Relaxed structures: MoB2

In MoB2, one B atom in 16 was replaced by C or Cl. All runs used one cell of 24 atoms, in which the atoms and the lattice relaxed.

C substituting for B in MoB2 (P6/mmm), 1 in 16, relaxed in r2SCAN (VASP):
{"group": "P-6m2", "cell": {"a": 6.028, "c": 6.705}, "sites": [["B", "1b", 0, 0, 0.5], ["B", "1c", "1/3", "2/3", 0], ["B", "1d", "1/3", "2/3", 0.5], ["B", "3j", 0.0042, 0.5021, 0], ["B", "3j", 0.313, 0.1565, 0], ["B", "3k", 0.3373, 0.1687, 0.5], ["B", "3k", 0.5037, 0.0073, 0.5], ["C", "1a", 0, 0, 0], ["Mo", "2i", "2/3", "1/3", 0.2355], ["Mo", "6n", 0.1707, 0.3415, 0.2712]]}

C substituting for B in MoB2 (P6/mmm), 1 in 16, relaxed in PBEsol (VASP):
{"group": "P-6m2", "cell": {"a": 6.013, "c": 6.633}, "sites": [["B", "1b", 0, 0, 0.5], ["B", "1c", "1/3", "2/3", 0], ["B", "1d", "1/3", "2/3", 0.5], ["B", "3j", 0.0035, 0.5018, 0], ["B", "3j", 0.3142, 0.1571, 0], ["B", "3k", 0.337, 0.1685, 0.5], ["B", "3k", 0.5032, 0.0063, 0.5], ["C", "1a", 0, 0, 0], ["Mo", "2i", "2/3", "1/3", 0.237], ["Mo", "6n", 0.1698, 0.3396, 0.2677]]}

Cl substituting for B in MoB2 (P6/mmm), 1 in 16, relaxed in r2SCAN (VASP):
{"group": "P3m1", "cell": {"a": 6.145, "c": 7.085}, "sites": [["B", "1a", 0, 0, 0.7373], ["B", "1b", "1/3", "2/3", 0.2324], ["B", "1b", "1/3", "2/3", 0.7152], ["B", "3d", 0.0033, 0.5017, 0.7536], ["B", "3d", 0.0144, 0.5072, 0.2411], ["B", "3d", 0.3291, 0.1646, 0.765], ["B", "3d", 0.4562, 0.2281, 0.3124], ["Cl", "1a", 0, 0, 0.154], ["Mo", "1c", "2/3", "1/3", 0.0026], ["Mo", "1c", "2/3", "1/3", 0.5825], ["Mo", "3d", 0.1753, 0.3506, 0.5074], ["Mo", "3d", 0.1855, 0.371, 0.9633]]}

Cl substituting for B in MoB2 (P6/mmm), 1 in 16, relaxed in PBEsol (VASP):
{"group": "P3m1", "cell": {"a": 6.122, "c": 6.991}, "sites": [["B", "1a", 0, 0, 0.7389], ["B", "1b", "1/3", "2/3", 0.2348], ["B", "1b", "1/3", "2/3", 0.717], ["B", "3d", 0.0041, 0.502, 0.7538], ["B", "3d", 0.0143, 0.5071, 0.2373], ["B", "3d", 0.3288, 0.1644, 0.7639], ["B", "3d", 0.453, 0.2265, 0.312], ["Cl", "1a", 0, 0, 0.1597], ["Mo", "1c", "2/3", "1/3", 0.0024], ["Mo", "1c", "2/3", "1/3", 0.5814], ["Mo", "3d", 0.1738, 0.3476, 0.506], ["Mo", "3d", 0.1842, 0.3683, 0.9663]]}
